VMo2N3 (R32)

VMo2N3 was built from VW2N3 (R32; itself made from WN by substitution) by replacing W by Mo.

PBE: plane-wave DFT (VASP), gave the structure
SevenNet-l3i5: machine-learned potential, relaxed for itself

Computing times, on virtual CPUs of a shared server
Method | k-points | One run
PBE (VASP) | 9×9×9 | 2.3 min on 1 CPU
TPSS (VASP) | 9×9×9 | 3 min on 2 CPUs
SevenNet-l3i5 | n/a | 1.4 s on 1 CPU
One run is the wall time to compute the 6-atom cell from scratch, at fixed geometry with those k-points, plus any analysis of its bands, orbitals and charges, which differs between methods.

The plasma energy is the unscreened one, from the bands' slopes on the Fermi surface, which was sampled on a fine grid of its own, and not on the k-mesh. It is not the plasmon's energy, which is shifted by transitions between bands. Among metals that have been measured, Drude fits to optical data mostly come within 10% of such values for simple and noble metals. They are up to about 40% lower for transition metals and their compounds, and lower still for strongly correlated ones. The mean over directions is a root mean square. The product ρλ of resistivity and mean free path follows from the Fermi surface alone, which was sampled on a fine grid of its own, and not on the k-mesh. It assumes one mean free path λ for all electrons, and gives neither ρ nor λ by itself. The smaller it is, the less resistivity a thin film's or wire's surfaces add. As a guide to real films it is rough: among metals that have been measured, fits to resistivity against thickness match it for some, and are larger for most, at times tenfold. The mean over directions is a harmonic one.

data_VMo2N3
_symmetry_space_group_name_H-M 'R32'
_symmetry_Int_Tables_number 155
_cell_length_a 4.913
_cell_length_b 4.913
_cell_length_c 8.343
_cell_angle_alpha 90
_cell_angle_beta 90
_cell_angle_gamma 120
loop_
_atom_site_label
_atom_site_fract_x
_atom_site_fract_y
_atom_site_fract_z
N1 0 0.662 0.5
V1 0 0 0
Mo1 0 0 0.332

Formation energy (eV/atom): PBE gives −0.645, SevenNet-l3i5 gives −0.605
Volume per atom (Å³): PBE gives 9.69, SevenNet-l3i5 gives 9.74
Drude plasma energy (mean over directions), in eV: PBE gives 5.89
Resistivity times mean free path, ρλ (mean over directions), in 10⁻¹⁶ Ω m²: PBE gives 7.12

It has no band gap in PBE, and the states at the Fermi level are mainly Mo d and V d.

At 0 K, SevenNet-l3i5 finds no imaginary vibration in a supercell of 48 atoms.